Mg7Se3Te4 (R3m)

Mg7Se3Te4 was modelled from Hg7Se3Te4 (R3m; itself made from HgTe by substitution) by replacing Hg by Mg.

Structure relaxed by r2SCAN in a DFT program. Relaxed separately: the hybrid HSE06 and PBEsol.

Computing times, on virtual CPUs of a shared Intel Xeon server
Method | k-points | One run
r2SCAN | 7×7×7 | 2.9 min on 8 CPUs
PBEsol | 7×7×7 | 3 min on 4 CPUs
HISS | 4×4×4 | 3.2 min on 8 CPUs
HSE06 | 4×4×4 | 7.3 min on 8 CPUs
One run is the wall time to compute the 14-atom cell from scratch, at fixed geometry with those k-points, plus any analysis of its bands, orbitals and charges, which differs between methods. Semilocal runs correct the energies, forces and stresses of HISS and HSE06 for a coarse k-mesh, and a single run's time leaves them out.

Spin-orbit coupling is left out of the properties listed below, though the crystal holds Te. The HSE06 k-mesh is coarse, which can put its gap about 0.1 eV off.

data_Mg7Se3Te4
_symmetry_space_group_name_H-M 'R3m'
_symmetry_Int_Tables_number 160
_cell_length_a 4.411
_cell_length_b 4.411
_cell_length_c 75.86
_cell_angle_alpha 90
_cell_angle_beta 90
_cell_angle_gamma 120
loop_
_atom_site_label
_atom_site_fract_x
_atom_site_fract_y
_atom_site_fract_z
Se1 0 0 0.8182
Se2 0 0 0.1078
Se3 0 0 0.6802
Te1 0 0 0.9671
Te2 0 0 0.2498
Te3 0 0 0.5326
Te4 0 0 0.3947
Mg1 0 0 0.0039
Mg2 0 0 0.2867
Mg3 0 0 0.5694
Mg4 0 0 0.8521
Mg5 0 0 0.1418
Mg6 0 0 0.4315
Mg7 0 0 0.7142

Band gap (eV): r2SCAN gives 2.37, HSE06 gives 2.60, PBEsol gives 1.66
Formation energy (eV/atom): r2SCAN gives −1.208, HSE06 gives −1.176, PBEsol gives −0.970
Volume per atom (Å³): r2SCAN gives 30.43, HSE06 gives 30.45, PBEsol gives 30.12
Harmonic-mean electron mass (m_e): r2SCAN gives 0.237, HSE06 gives 0.221
Harmonic-mean hole mass (m_e): r2SCAN gives 0.61, HSE06 gives 0.57

In r2SCAN the gap is direct; the valence edge is mainly Te p.

At 0 K, r2SCAN finds no imaginary vibration at the zone centre.